Monoclinic ReMoB2 from first principles

ReMoB2 was modelled from MoB (I41/amd) by making a 2 + 2 superlattice of Mo and Re (110) planes.

Our DFT code relaxed the cell in r2SCAN, with our DFT code's soft PAW datasets, plane waves to 500 eV, Gaussian smearing of 0.1 eV. That geometry also served for the hybrid HSE06 (our DFT code). A copy was also relaxed with the machine-learned potential MACE-MPA-0.

Computing times, on virtual CPUs of a shared AMD EPYC server
Method | k-points | One run
r2SCAN (our DFT code) | 8×8×8 | 3.2 min on 2 CPUs
r2SCAN (VASP) | 8×8×8 | not given
TM (VASP) | 8×8×8 | not given
HSE06 (our DFT code) | 8×8×8 | 7.6 min on 16 CPUs
MACE-MPA-0 | n/a | under 1 s on 1 CPU
One run is the wall time to compute the 16-atom cell from scratch, at fixed geometry with those k-points, plus any analysis of its bands, orbitals and charges, which differs between methods.

HSE06 tends to make a metal's bands too wide and its moments too large, so a GGA is often nearer to measurement. The density of states is a broadened average over interpolated bands, and can be 20% or more from the value at the Fermi level itself.

The crystal is monoclinic (P2/c). Its primitive cell in fractional coordinates:
a, b, c = 4.373, 4.374, 8.758 Å; α, β, γ = 90°, 104.51°, 90°
B 0.1556 0.9986 0.3151
B 0.6562 0.5019 0.3113
B 0.3444 0.7514 0.1849
B 0.8438 0.2481 0.1887
B 0.6556 0.7514 0.8151
B 0.1562 0.2481 0.8113
B 0.8444 0.9986 0.6849
B 0.3438 0.5019 0.6887
Re 0.3107 0.0022 0.6126
Re 0.1893 0.7478 0.8874
Re 0.8107 0.7478 0.1126
Re 0.6893 0.0022 0.3874
Mo 0.8002 0.4984 0.6068
Mo 0.6998 0.2516 0.8932
Mo 0.3002 0.2516 0.1068
Mo 0.1998 0.4984 0.3932

Property | Method and value
Formation energy (eV/atom) | r2SCAN gives −0.318, MACE-MPA-0 gives −0.328
Volume per atom (Å³) | r2SCAN gives 10.13, MACE-MPA-0 gives 10.20
Bulk modulus (GPa) | MACE-MPA-0 gives 404
Density of states within 0.4 eV of E_F (states/eV per atom) | r2SCAN gives 0.48, HSE06 gives 0.40

It has no band gap in r2SCAN, and the states at the Fermi level are mainly Re d and Mo d. It has none in HSE06 either.

At 0 K, MACE-MPA-0 finds no imaginary vibration in a supercell of 64 atoms.